Relaxed structures: V3B4

In V3B4, every B atom was replaced by C or Al. Each began in the structure of V3B4, and the atoms and the lattice relaxed within its symmetry.

V3B4 (Immm), relaxed in MS-PBEl (VASP):
{"group": "Immm", "cell": {"a": 2.974, "b": 3.037, "c": 13.179}, "sites": [["B", "4i", 0, 0, 0.4345], ["B", "4j", 0, 0.5, 0.1364], ["V", "2a", 0, 0, 0], ["V", "4j", 0, 0.5, 0.3117]]}

V3B4 (Immm), relaxed in r2SCAN+D3(BJ)-ATM (our DFT code):
{"group": "Immm", "cell": {"a": 2.961, "b": 3.016, "c": 13.123}, "sites": [["B", "4i", 0, 0, 0.4344], ["B", "4j", 0, 0.5, 0.1367], ["V", "2a", 0, 0, 0], ["V", "4j", 0, 0.5, 0.3124]]}

V3C4 (Immm), unstable to distortion according to a learned potential, relaxed in PBEsol (our DFT code):
{"group": "Immm", "cell": {"a": 2.643, "b": 3.432, "c": 11.957}, "sites": [["C", "4i", 0, 0, 0.4349], ["C", "4j", 0, 0.5, 0.1376], ["V", "2a", 0, 0, 0], ["V", "4j", 0, 0.5, 0.3158]]}

V3C4 (Immm), unstable to distortion according to a learned potential, relaxed in MS-PBEl (VASP):
{"group": "Immm", "cell": {"a": 2.593, "b": 3.65, "c": 11.97}, "sites": [["C", "4i", 0, 0, 0.4353], ["C", "4j", 0, 0.5, 0.1353], ["V", "2a", 0, 0, 0], ["V", "4j", 0, 0.5, 0.3137]]}

V3C4 (Immm), unstable to distortion according to a learned potential, relaxed in r2SCAN+D3(BJ)-ATM (our DFT code):
{"group": "Immm", "cell": {"a": 2.591, "b": 3.607, "c": 11.902}, "sites": [["C", "4i", 0, 0, 0.435], ["C", "4j", 0, 0.5, 0.1358], ["V", "2a", 0, 0, 0], ["V", "4j", 0, 0.5, 0.3144]]}

V3C4 (Immm), unstable to distortion according to a learned potential, relaxed in HSE06 (our DFT code):
{"group": "Immm", "cell": {"a": 2.596, "b": 3.597, "c": 11.786}, "sites": [["C", "4i", 0, 0, 0.4342], ["C", "4j", 0, 0.5, 0.1371], ["V", "2a", 0, 0, 0], ["V", "4j", 0, 0.5, 0.3161]]}

V3Al4 (Immm), unstable to distortion according to a learned potential, relaxed in PBEsol (our DFT code):
{"group": "Immm", "cell": {"a": 2.658, "b": 4.242, "c": 17.638}, "sites": [["Al", "4i", 0, 0, 0.4299], ["Al", "4j", 0, 0.5, 0.3528], ["V", "2a", 0, 0, 0], ["V", "4j", 0, 0.5, 0.2088]]}

V3Al4 (Immm), unstable to distortion according to a learned potential, relaxed in MS-PBEl (VASP):
{"group": "Immm", "cell": {"a": 2.663, "b": 4.276, "c": 17.901}, "sites": [["Al", "4i", 0, 0, 0.4302], ["Al", "4j", 0, 0.5, 0.3538], ["V", "2a", 0, 0, 0], ["V", "4j", 0, 0.5, 0.21]]}

V3Al4 (Immm), unstable to distortion according to a learned potential, relaxed in r2SCAN+D3(BJ)-ATM (our DFT code):
{"group": "Immm", "cell": {"a": 2.645, "b": 4.238, "c": 17.679}, "sites": [["Al", "4i", 0, 0, 0.4301], ["Al", "4j", 0, 0.5, 0.3538], ["V", "2a", 0, 0, 0], ["V", "4j", 0, 0.5, 0.2095]]}

V3Al4 (Immm), unstable to distortion according to a learned potential, relaxed in HSE06 (our DFT code):
{"group": "Immm", "cell": {"a": 2.618, "b": 4.26, "c": 17.832}, "sites": [["Al", "4i", 0, 0, 0.4305], ["Al", "4j", 0, 0.5, 0.3551], ["V", "2a", 0, 0, 0], ["V", "4j", 0, 0.5, 0.2112]]}

V3C4 (Immm), held on the lattice of V3B4, relaxed in r2SCAN (our DFT code):
{"group": "Immm", "cell": {"a": 2.968, "b": 3.025, "c": 13.154}, "sites": [["C", "4i", 0, 0, 0.4461], ["C", "4j", 0, 0.5, 0.1813], ["V", "2a", 0, 0, 0], ["V", "4j", 0, 0.5, 0.3294]]}

V3C4 (Immm), held on the lattice of V3B4, relaxed in PBEsol (our DFT code):
{"group": "Immm", "cell": {"a": 2.959, "b": 3.005, "c": 13.119}, "sites": [["C", "4i", 0, 0, 0.4452], ["C", "4j", 0, 0.5, 0.1797], ["V", "2a", 0, 0, 0], ["V", "4j", 0, 0.5, 0.3291]]}

V3C4 (Immm), held on the lattice of V3B4, relaxed in MS-PBEl (VASP):
{"group": "Immm", "cell": {"a": 2.974, "b": 3.037, "c": 13.18}, "sites": [["C", "4i", 0, 0, 0.4457], ["C", "4j", 0, 0.5, 0.1801], ["V", "2a", 0, 0, 0], ["V", "4j", 0, 0.5, 0.3302]]}

V3C4 (Immm), held on the lattice of V3B4, relaxed in r2SCAN+D3(BJ)-ATM (our DFT code):
{"group": "Immm", "cell": {"a": 2.961, "b": 3.016, "c": 13.123}, "sites": [["C", "4i", 0, 0, 0.4459], ["C", "4j", 0, 0.5, 0.181], ["V", "2a", 0, 0, 0], ["V", "4j", 0, 0.5, 0.3294]]}

V3C4 (Immm), held on the lattice of V3B4, relaxed in HSE06 (our DFT code):
{"group": "Immm", "cell": {"a": 2.957, "b": 3.001, "c": 13.075}, "sites": [["C", "4i", 0, 0, 0.4457], ["C", "4j", 0, 0.5, 0.1807], ["V", "2a", 0, 0, 0], ["V", "4j", 0, 0.5, 0.328]]}
